Crystal record: Ta4MoC5 (C2/m)

This crystal was built from Ta4NbC5 (C2/m; itself made from TaC by substitution) by replacing Nb by Mo.

We optimised the atoms and lattice with plane-wave PBEsol in GPAW, keeping the symmetry. For comparison we relaxed it with the machine-learned potential PET-OMAD-S.

Computing times, on virtual CPUs of a shared server
Method | k-points | One run
PBEsol (GPAW) | 10×10×10 | 7.3 min on 8 CPUs
PET-OMAD-S | n/a | under 1 s on 1 CPU
One run is the wall time to compute the 10-atom cell from scratch, at fixed geometry with those k-points, plus any analysis of its bands, orbitals and charges, which differs between methods.

A machine-learned potential finds that this structure, once disturbed, distorts and gains at least 6 meV per atom. The density of states is a broadened average over interpolated bands, and can be 20% or more from the value at the Fermi level itself. The formation energy's elemental references include diamond-cubic C.

data_Ta4MoC5
_symmetry_space_group_name_H-M 'C2/m'
_symmetry_Int_Tables_number 12
_cell_length_a 10.394
_cell_length_b 3.123
_cell_length_c 7.669
_cell_angle_alpha 90
_cell_angle_beta 119.59
_cell_angle_gamma 90
loop_
_atom_site_label
_atom_site_fract_x
_atom_site_fract_y
_atom_site_fract_z
C1 0.6005 0 0.3988
C2 0 0 0
C3 0.7986 0 0.1987
Mo1 0 0 0.5
Ta1 0.4027 0 0.1083
Ta2 0.2055 0 0.3026

Formation energy (eV/atom): PBEsol gives −0.528, PET-OMAD-S gives −0.534
Volume per atom (Å³): PBEsol gives 10.82, PET-OMAD-S gives 10.81
Bulk modulus (GPa): PET-OMAD-S gives 301
Density of states at E_F (states/eV per atom): PBEsol gives 0.33

It has no band gap in PBEsol, and the states at the Fermi level are mainly Ta d and Mo d.

At 0 K, PET-OMAD-S finds it unstable, with imaginary vibration at the zone centre (down to 50i cm⁻¹).